Crystal record: ZnMn3O7 (R-3)

The starting structure is Materials Project mp-1192094.

VASP relaxed the atoms and the lattice in PBE+U, with PBE PAW potentials (O, Mn_pv, Zn), a 520 eV cutoff, Gaussian smearing of 0.05 eV, U = 3.9 eV on Mn d and 4×4×4 k-points along the computed cell's own vectors. r2SCAN was run once at that geometry, with no U, from the same starting spins. The spins are collinear and spin–orbit coupling is left out, so no moment has an orbital part. An atom's moment is the part within a sphere round it, so the atoms' moments needn't add up to the cell's. In a test, such moments on V to Ni lay typically 0.2 to 0.4 μB from measured ordered moments. In a test, a search of spin orders like the one below ended with antiparallel spins for three in four known antiferromagnets, and with parallel ones for seven in eight ferromagnets.

Computing times, on virtual CPUs of a shared Intel Xeon server
Method | k-points | Work | Runs | Total CPU time
PBE+U (VASP) | 4×4×4 | 1 cell of 22 atoms, relaxed | 4 | 98 min
r2SCAN (VASP) | 4×4×4 | 1 cell of 22 atoms, fixed geometry | 1 | 45 min
A total includes any relaxation, mostly from another method's geometry, and further runs for band edges, spin states, other properties or references, whose cells and meshes can differ.

The PBE+U formation energy is against the pure elements, each relaxed by the same method but with no U on Mn. It includes the fitted corrections of Wang et al. (2021) that the Materials Project uses: −0.687 eV for each O and −1.668 eV for each Mn. In a test on known compounds, such values lay typically 0.05 eV per atom from measured enthalpies, and over 0.18 in one case of ten. It doesn't show whether the crystal is stable against other compounds.

Net spin moment of the 22-atom cell: PBE+U gives 18.00 μB, r2SCAN gives 18.00 μB
Formation energy: PBE+U gives −1.821 eV/atom
Volume: PBE+U gives 11.29 Å³ per atom

In PBE+U the state given has parallel spins, and a gap at the computed k-points. Its spins started with sizes of 5 μB on Mn. The crystal was first relaxed from a start with parallel spins, and two other patterns of signs were then tried at that geometry. The first state is the one given. The nearest other had antiparallel spins that cancel, and lay 30 meV per atom of Mn above it. An order that wasn't tried may lie lower. The relaxation kept the symmetry of the atoms and their starting spins. Any distortions of under 0.02 Å were then averaged out.

The crystal is trigonal (R-3). Its 22-atom cell in fractional coordinates:
a, b, c = 6.572, 6.572, 6.572 Å; α, β, γ = 71.68°, 71.68°, 71.68°
O 0.5565 0.8376 0.4085
O 0.4085 0.5565 0.8376
O 0.8376 0.4085 0.5565
O 0.4435 0.1624 0.5915
O 0.5915 0.4435 0.1624
O 0.1624 0.5915 0.4435
O 0.1338 0.9802 0.6689
O 0.6689 0.1338 0.9802
O 0.9802 0.6689 0.1338
O 0.8662 0.0198 0.3311
O 0.3311 0.8662 0.0198
O 0.0198 0.3311 0.8662
O 0.2633 0.2633 0.2633
O 0.7367 0.7367 0.7367
Mn 0.5781 0.1392 0.2842
Mn 0.2842 0.5781 0.1392
Mn 0.1392 0.2842 0.5781
Mn 0.4219 0.8608 0.7158
Mn 0.7158 0.4219 0.8608
Mn 0.8608 0.7158 0.4219
Zn 0.8745 0.8745 0.8745
Zn 0.1255 0.1255 0.1255

Spin moments in μB, in the same order of atoms:
PBE+U: −0.11 −0.11 −0.11 −0.11 −0.11 −0.11 −0.07 −0.07 −0.07 −0.07 −0.07 −0.07 −0.09 −0.09 3.18 3.18 3.18 3.18 3.18 3.18 0.01 0.01
r2SCAN: −0.02 −0.02 −0.02 −0.02 −0.02 −0.02 0.02 0.02 0.02 0.02 0.02 0.02 −0.03 −0.03 2.94 2.94 2.94 2.94 2.94 2.94 0.02 0.02

The measured lattice constant a is 7.55 Å (Dasgupta, 1974), while PBE+U gives 7.696 Å. The measured lattice constant c is 14.22 Å (Dasgupta, 1974), while PBE+U gives 14.527 Å.